Relaxed structures: NbPt2

In NbPt2, one Nb atom in 9 was replaced by Na or Sb. All runs used one cell of 27 atoms, in which the atoms and the lattice relaxed.

Na substituting for Nb in NbPt2 (Immm), 1 in 9, relaxed in r2SCAN:
{"group": "Immm", "cell": {"a": 8.454, "b": 8.543, "c": 11.845}, "sites": [["Na", "2a", 0, 0, 0], ["Nb", "4e", 0.172, 0.5, 0.5], ["Nb", "4i", 0, 0, 0.3336], ["Nb", "8m", 0.1664, 0.5, 0.1678], ["Pt", "4g", 0, 0.3386, 0], ["Pt", "8l", 0, 0.3361, 0.3353], ["Pt", "8n", 0.1694, 0.1649, 0.5], ["Pt", "16o", 0.1676, 0.1648, 0.1679]]}

Na substituting for Nb in NbPt2 (Immm), 1 in 9, relaxed in PBEsol:
{"group": "Immm", "cell": {"a": 8.391, "b": 8.48, "c": 11.809}, "sites": [["Na", "2a", 0, 0, 0], ["Nb", "4e", 0.1718, 0.5, 0.5], ["Nb", "4i", 0, 0, 0.3335], ["Nb", "8m", 0.1665, 0.5, 0.1677], ["Pt", "4g", 0, 0.3387, 0], ["Pt", "8l", 0, 0.336, 0.3352], ["Pt", "8n", 0.1691, 0.165, 0.5], ["Pt", "16o", 0.1675, 0.1654, 0.1681]]}

Na substituting for Nb in NbPt2 (Immm), 1 in 9, relaxed in HSE06:
{"group": "Immm", "cell": {"a": 8.428, "b": 8.519, "c": 11.78}, "sites": [["Na", "2a", 0, 0, 0], ["Nb", "4e", 0.1742, 0.5, 0.5], ["Nb", "4i", 0, 0, 0.3347], ["Nb", "8m", 0.1658, 0.5, 0.1685], ["Pt", "4g", 0, 0.3391, 0], ["Pt", "8l", 0, 0.3367, 0.3367], ["Pt", "8n", 0.1705, 0.1645, 0.5], ["Pt", "16o", 0.167, 0.1645, 0.1681]]}

Na substituting for Nb in NbPt2 (Immm), 1 in 9, relaxed in HISS:
{"group": "Immm", "cell": {"a": 8.41, "b": 8.508, "c": 11.733}, "sites": [["Na", "2a", 0, 0, 0], ["Nb", "4e", 0.1758, 0.5, 0.5], ["Nb", "4i", 0, 0, 0.3351], ["Nb", "8m", 0.1653, 0.5, 0.1687], ["Pt", "4g", 0, 0.3389, 0], ["Pt", "8l", 0, 0.3369, 0.3375], ["Pt", "8n", 0.1713, 0.1645, 0.5], ["Pt", "16o", 0.1666, 0.1643, 0.1682]]}

Sb substituting for Nb in NbPt2 (Immm), 1 in 9, relaxed in r2SCAN:
{"group": "Immm", "cell": {"a": 8.446, "b": 8.537, "c": 11.957}, "sites": [["Nb", "4e", 0.1636, 0.5, 0.5], ["Nb", "4i", 0, 0, 0.3349], ["Nb", "8m", 0.1662, 0.5, 0.1671], ["Pt", "4g", 0, 0.3402, 0], ["Pt", "8l", 0, 0.3371, 0.3346], ["Pt", "8n", 0.1672, 0.1647, 0.5], ["Pt", "16o", 0.169, 0.167, 0.1693], ["Sb", "2a", 0, 0, 0]]}

Sb substituting for Nb in NbPt2 (Immm), 1 in 9, relaxed in PBEsol:
{"group": "Immm", "cell": {"a": 8.39, "b": 8.476, "c": 11.909}, "sites": [["Nb", "4e", 0.165, 0.5, 0.5], ["Nb", "4i", 0, 0, 0.3348], ["Nb", "8m", 0.1662, 0.5, 0.167], ["Pt", "4g", 0, 0.34, 0], ["Pt", "8l", 0, 0.337, 0.335], ["Pt", "8n", 0.1674, 0.1648, 0.5], ["Pt", "16o", 0.169, 0.1672, 0.1695], ["Sb", "2a", 0, 0, 0]]}

Sb substituting for Nb in NbPt2 (Immm), 1 in 9, relaxed in HSE06:
{"group": "Immm", "cell": {"a": 8.398, "b": 8.505, "c": 11.924}, "sites": [["Nb", "4e", 0.1607, 0.5, 0.5], ["Nb", "4i", 0, 0, 0.3345], ["Nb", "8m", 0.1659, 0.5, 0.1672], ["Pt", "4g", 0, 0.3405, 0], ["Pt", "8l", 0, 0.3369, 0.3337], ["Pt", "8n", 0.1669, 0.1643, 0.5], ["Pt", "16o", 0.1691, 0.1666, 0.1687], ["Sb", "2a", 0, 0, 0]]}

Sb substituting for Nb in NbPt2 (Immm), 1 in 9, relaxed in HISS:
{"group": "Immm", "cell": {"a": 8.371, "b": 8.488, "c": 11.888}, "sites": [["Nb", "4e", 0.1596, 0.5, 0.5], ["Nb", "4i", 0, 0, 0.3344], ["Nb", "8m", 0.1654, 0.5, 0.1673], ["Pt", "4g", 0, 0.3405, 0], ["Pt", "8l", 0, 0.3367, 0.3335], ["Pt", "8n", 0.1668, 0.1642, 0.5], ["Pt", "16o", 0.1689, 0.1664, 0.1682], ["Sb", "2a", 0, 0, 0]]}
